Relaxed structures: Zr5Ru4Cu

Films of Zr5Ru4Cu with (110) faces were cut to different thicknesses. Each has the bulk's composition, and bare surfaces. The in-plane lattice was held at the bulk's, and all atoms relaxed.

Zr5Ru4Cu (P4/mmm), relaxed in PBEsol:
{"group": "P4/mmm", "cell": {"a": 3.221, "c": 16.278}, "sites": [["Cu", "1d", 0.5, 0.5, 0.5], ["Ru", "2h", 0.5, 0.5, 0.0998], ["Ru", "2h", 0.5, 0.5, 0.2994], ["Zr", "1a", 0, 0, 0], ["Zr", "2g", 0, 0, 0.1996], ["Zr", "2g", 0, 0, 0.3989]]}

The (110) surface of Zr5Ru4Cu (P4/mmm), 4.6 Å film, relaxed in r2SCAN:
20
Lattice="16.4243 0 0 0 4.5928 0 0 0 15.2773" pbc="T T F"
Zr 0 2.296 6.482
Zr 3.195 2.296 6.477
Zr 6.358 2.296 6.5
Zr 10.066 2.296 6.5
Zr 13.229 2.296 6.477
Ru 1.621 0 6.688
Ru 4.879 0 6.686
Ru 11.545 0 6.686
Ru 14.803 0 6.688
Cu 8.212 0 6.893
Cu 8.212 2.296 8.384
Ru 1.621 2.296 8.59
Ru 4.879 2.296 8.592
Ru 11.545 2.296 8.592
Ru 14.803 2.296 8.59
Zr 0 0 8.796
Zr 3.195 0 8.801
Zr 6.358 0 8.777
Zr 10.066 0 8.777
Zr 13.229 0 8.801

The (110) surface of Zr5Ru4Cu (P4/mmm), 4.6 Å film, relaxed in PBEsol:
20
Lattice="16.2776 0 0 0 4.5546 0 0 0 15.2773" pbc="T T F"
Zr 0 2.277 6.484
Zr 3.177 2.277 6.483
Zr 6.322 2.277 6.499
Zr 9.956 2.277 6.499
Zr 13.101 2.277 6.483
Ru 1.609 0 6.7
Ru 4.847 0 6.697
Ru 11.431 0 6.697
Ru 14.669 0 6.7
Cu 8.139 0 6.88
Cu 8.139 2.277 8.397
Ru 1.609 2.277 8.578
Ru 4.847 2.277 8.58
Ru 11.431 2.277 8.58
Ru 14.669 2.277 8.578
Zr 0 0 8.793
Zr 3.177 0 8.794
Zr 6.322 0 8.779
Zr 9.956 0 8.779
Zr 13.101 0 8.794

The (110) surface of Zr5Ru4Cu (P4/mmm), 6.8 Å film, relaxed in r2SCAN:
30
Lattice="16.4243 0 0 0 4.5928 0 0 0 17.5547" pbc="T T F"
Zr 0 2.296 6.427
Zr 3.223 2.296 6.432
Zr 13.201 2.296 6.432
Zr 6.422 2.296 6.471
Zr 10.002 2.296 6.471
Ru 1.628 0 6.628
Ru 14.796 0 6.628
Ru 4.929 0 6.655
Cu 8.212 0 6.706
Ru 11.495 0 6.655
Zr 0 0 8.777
Zr 3.224 0 8.777
Zr 6.466 0 8.777
Zr 9.958 0 8.777
Zr 13.2 0 8.777
Ru 1.634 2.296 8.777
Ru 4.898 2.296 8.777
Cu 8.212 2.296 8.777
Ru 11.526 2.296 8.777
Ru 14.79 2.296 8.777
Cu 8.212 0 10.848
Ru 1.628 0 10.926
Ru 4.929 0 10.9
Ru 11.495 0 10.9
Ru 14.796 0 10.926
Zr 0 2.296 11.128
Zr 3.223 2.296 11.122
Zr 6.422 2.296 11.084
Zr 10.002 2.296 11.084
Zr 13.201 2.296 11.122

The (110) surface of Zr5Ru4Cu (P4/mmm), 6.8 Å film, relaxed in PBEsol:
30
Lattice="16.2776 0 0 0 4.5546 0 0 0 17.5547" pbc="T T F"
Zr 0 2.277 6.446
Zr 3.206 2.277 6.454
Zr 6.38 2.277 6.486
Zr 9.898 2.277 6.486
Zr 13.072 2.277 6.454
Ru 1.613 0 6.645
Ru 14.664 0 6.645
Ru 4.883 0 6.669
Cu 8.139 0 6.709
Ru 11.395 0 6.669
Zr 0 0 8.777
Zr 3.199 0 8.777
Zr 6.422 0 8.777
Zr 9.855 0 8.777
Zr 13.078 0 8.777
Ru 1.619 2.277 8.777
Ru 4.858 2.277 8.777
Cu 8.139 2.277 8.777
Ru 11.419 2.277 8.777
Ru 14.658 2.277 8.777
Cu 8.139 0 10.846
Ru 1.613 0 10.91
Ru 4.883 0 10.886
Ru 11.395 0 10.886
Ru 14.664 0 10.91
Zr 0 2.277 11.108
Zr 3.206 2.277 11.101
Zr 6.38 2.277 11.068
Zr 9.898 2.277 11.068
Zr 13.072 2.277 11.101

The (110) surface of Zr5Ru4Cu (P4/mmm), 9.1 Å film, relaxed in r2SCAN:
40
Lattice="16.4243 0 0 0 4.5928 0 0 0 19.832" pbc="T T F"
Zr 0 2.296 6.414
Zr 3.238 2.296 6.405
Zr 6.412 2.296 6.412
Zr 10.013 2.296 6.412
Zr 13.187 2.296 6.405
Ru 1.63 0 6.65
Ru 14.795 0 6.65
Ru 4.93 0 6.67
Cu 8.212 0 6.703
Ru 11.495 0 6.67
Cu 8.212 2.296 8.46
Zr 0 0 8.748
Zr 3.249 0 8.749
Zr 13.175 0 8.749
Ru 1.64 2.296 8.745
Ru 4.921 2.296 8.735
Ru 11.503 2.296 8.735
Ru 14.784 2.296 8.745
Zr 6.51 0 8.761
Zr 9.915 0 8.761
Ru 1.64 0 11.087
Ru 4.921 0 11.097
Ru 11.503 0 11.097
Ru 14.784 0 11.087
Zr 0 2.296 11.084
Zr 3.249 2.296 11.083
Zr 6.51 2.296 11.071
Zr 9.915 2.296 11.071
Zr 13.175 2.296 11.083
Cu 8.212 0 11.372
Cu 8.212 2.296 13.129
Ru 1.63 2.296 13.182
Ru 4.93 2.296 13.162
Ru 11.495 2.296 13.162
Ru 14.795 2.296 13.182
Zr 0 0 13.418
Zr 3.238 0 13.427
Zr 6.412 0 13.42
Zr 10.013 0 13.42
Zr 13.187 0 13.427

The (110) surface of Zr5Ru4Cu (P4/mmm), 9.1 Å film, relaxed in PBEsol:
40
Lattice="16.2776 0 0 0 4.5546 0 0 0 19.832" pbc="T T F"
Zr 0 2.277 6.445
Zr 3.216 2.277 6.443
Zr 6.372 2.277 6.438
Zr 9.906 2.277 6.438
Zr 13.061 2.277 6.443
Ru 1.618 0 6.674
Ru 4.891 0 6.693
Cu 8.139 0 6.717
Ru 11.387 0 6.693
Ru 14.659 0 6.674
Cu 8.139 2.277 8.503
Ru 4.882 2.277 8.742
Ru 11.396 2.277 8.742
Zr 0 0 8.76
Zr 3.228 0 8.762
Zr 6.468 0 8.78
Zr 9.809 0 8.78
Zr 13.049 0 8.762
Ru 1.627 2.277 8.752
Ru 14.65 2.277 8.752
Ru 1.627 0 11.08
Ru 4.882 0 11.09
Ru 11.396 0 11.09
Ru 14.65 0 11.08
Zr 0 2.277 11.072
Zr 3.228 2.277 11.07
Zr 6.468 2.277 11.052
Zr 9.809 2.277 11.052
Zr 13.049 2.277 11.07
Cu 8.139 0 11.329
Ru 4.891 2.277 13.139
Cu 8.139 2.277 13.115
Ru 11.387 2.277 13.139
Ru 1.618 2.277 13.158
Ru 14.659 2.277 13.158
Zr 0 0 13.387
Zr 3.216 0 13.389
Zr 6.372 0 13.394
Zr 9.906 0 13.394
Zr 13.061 0 13.389
